Relaxed structures: La3ZrSb5

One point defect at a time was put into La3ZrSb5: Sb vacancy (8-fold site); Sb vacancy (7-fold site); La vacancy. The perfect cell has 36 atoms. Its lattice was held, and the atoms relaxed.

La3ZrSb5 (P63/mcm), relaxed in PBEsol:
{"group": "P6_3/mcm", "cell": {"a": 9.51, "c": 6.303}, "sites": [["La", "6g", 0, 0.3829, 0.25], ["Sb", "4d", "1/3", "2/3", 0], ["Sb", "6g", 0, 0.2612, 0.75], ["Zr", "2b", 0, 0, 0]]}

A neutral Sb vacancy (8-fold site) in La3ZrSb5 (P63/mcm), 36-atom cell, relaxed in PBEsol:
{"group": "P312", "cell": {"a": 9.51, "c": 12.607}, "sites": [["La", "6l", 0.0024, 0.3839, 0.6239], ["La", "6l", 0.3876, 0.0115, 0.1294], ["Sb", "1d", "1/3", "2/3", 0.5], ["Sb", "1e", "2/3", "1/3", 0], ["Sb", "1f", "2/3", "1/3", 0.5], ["Sb", "2h", "1/3", "2/3", 0.2467], ["Sb", "2i", "2/3", "1/3", 0.254], ["Sb", "6l", 0.0099, 0.2699, 0.8782], ["Sb", "6l", 0.2615, 0.001, 0.375], ["Zr", "1a", 0, 0, 0], ["Zr", "1b", 0, 0, 0.5], ["Zr", "2g", 0, 0, 0.248]]}

A neutral Sb vacancy (7-fold site) in La3ZrSb5 (P63/mcm), 36-atom cell, relaxed in PBEsol:
{"group": "Amm2", "cell": {"a": 12.607, "b": 16.471, "c": 9.51}, "sites": [["La", "2a", 0, 0, 0.3811], ["La", "2b", 0.5, 0, 0.3769], ["La", "4c", 0.2425, 0, 0.6166], ["La", "4d", 0, 0.1903, 0.8067], ["La", "4e", 0.5, 0.1921, 0.8078], ["La", "8f", 0.2499, 0.1927, 0.1907], ["Sb", "2a", 0, 0, 0.7373], ["Sb", "4c", 0.2473, 0, 0.2642], ["Sb", "4d", 0, 0.1321, 0.129], ["Sb", "4e", 0.5, 0.1305, 0.127], ["Sb", "8f", 0.1245, 0.1673, 0.4984], ["Sb", "8f", 0.2566, 0.1278, 0.8683], ["Sb", "8f", 0.3764, 0.1635, 0.501], ["Zr", "4c", 0.1228, 0, 0.002], ["Zr", "4c", 0.37, 0, 0.0131]]}

A neutral La vacancy in La3ZrSb5 (P63/mcm), 36-atom cell, relaxed in PBEsol:
{"group": "Amm2", "cell": {"a": 12.607, "b": 16.471, "c": 9.51}, "sites": [["La", "2a", 0, 0, 0.3833], ["La", "4c", 0.2586, 0, 0.6081], ["La", "4d", 0, 0.192, 0.8095], ["La", "4e", 0.5, 0.1898, 0.8089], ["La", "8f", 0.2515, 0.1895, 0.1925], ["Sb", "2a", 0, 0, 0.7359], ["Sb", "2b", 0.5, 0, 0.7416], ["Sb", "4c", 0.2505, 0, 0.2581], ["Sb", "4d", 0, 0.129, 0.1301], ["Sb", "4e", 0.5, 0.127, 0.1422], ["Sb", "8f", 0.1252, 0.1674, 0.5017], ["Sb", "8f", 0.2508, 0.1298, 0.8673], ["Sb", "8f", 0.377, 0.1686, 0.4999], ["Zr", "4c", 0.1247, 0, 0.9957], ["Zr", "4c", 0.3759, 0, 0.0024]]}
